Relaxed structures: Fe3Al

In Fe3Al, one Al atom in 8 was replaced by Ag or Pt. All runs used one cell of 32 atoms, in which the atoms and the lattice relaxed.

Ag substituting for Al in Fe3Al (Fm-3m), 1 in 8, spin-polarized, relaxed in PBEsol:
{"group": "Fm-3m", "cell": {"a": 11.376}, "sites": [["Ag", "4b", 0, 0, 0.5], ["Al", "4a", 0, 0, 0], ["Al", "24d", 0, 0.25, 0.25], ["Fe", "8c", 0.25, 0.25, 0.25], ["Fe", "24e", 0, 0, 0.2493], ["Fe", "32f", 0.1255, 0.1255, 0.1255], ["Fe", "32f", 0.1279, 0.1279, 0.3721]]}

Ag substituting for Al in Fe3Al (Fm-3m), 1 in 8, spin-polarized, relaxed in r2SCAN (doubtful):
{"group": "Fm-3m", "cell": {"a": 11.632}, "sites": [["Ag", "4b", 0, 0, 0.5], ["Al", "4a", 0, 0, 0], ["Al", "24d", 0, 0.25, 0.25], ["Fe", "8c", 0.25, 0.25, 0.25], ["Fe", "24e", 0, 0, 0.2477], ["Fe", "32f", 0.1253, 0.1253, 0.1253], ["Fe", "32f", 0.1269, 0.1269, 0.3731]]}

Pt substituting for Al in Fe3Al (Fm-3m), 1 in 8, spin-polarized, relaxed in PBEsol:
{"group": "Fm-3m", "cell": {"a": 11.365}, "sites": [["Al", "4a", 0, 0, 0], ["Al", "24d", 0, 0.25, 0.25], ["Fe", "8c", 0.25, 0.25, 0.25], ["Fe", "24e", 0, 0, 0.2486], ["Fe", "32f", 0.1253, 0.1253, 0.1253], ["Fe", "32f", 0.1267, 0.1267, 0.3733], ["Pt", "4b", 0, 0, 0.5]]}

Pt substituting for Al in Fe3Al (Fm-3m), 1 in 8, spin-polarized, relaxed in r2SCAN (doubtful):
{"group": "Fm-3m", "cell": {"a": 11.623}, "sites": [["Al", "4a", 0, 0, 0], ["Al", "24d", 0, 0.25, 0.25], ["Fe", "8c", 0.25, 0.25, 0.25], ["Fe", "24e", 0, 0, 0.2472], ["Fe", "32f", 0.1248, 0.1248, 0.1248], ["Fe", "32f", 0.1253, 0.1253, 0.3747], ["Pt", "4b", 0, 0, 0.5]]}
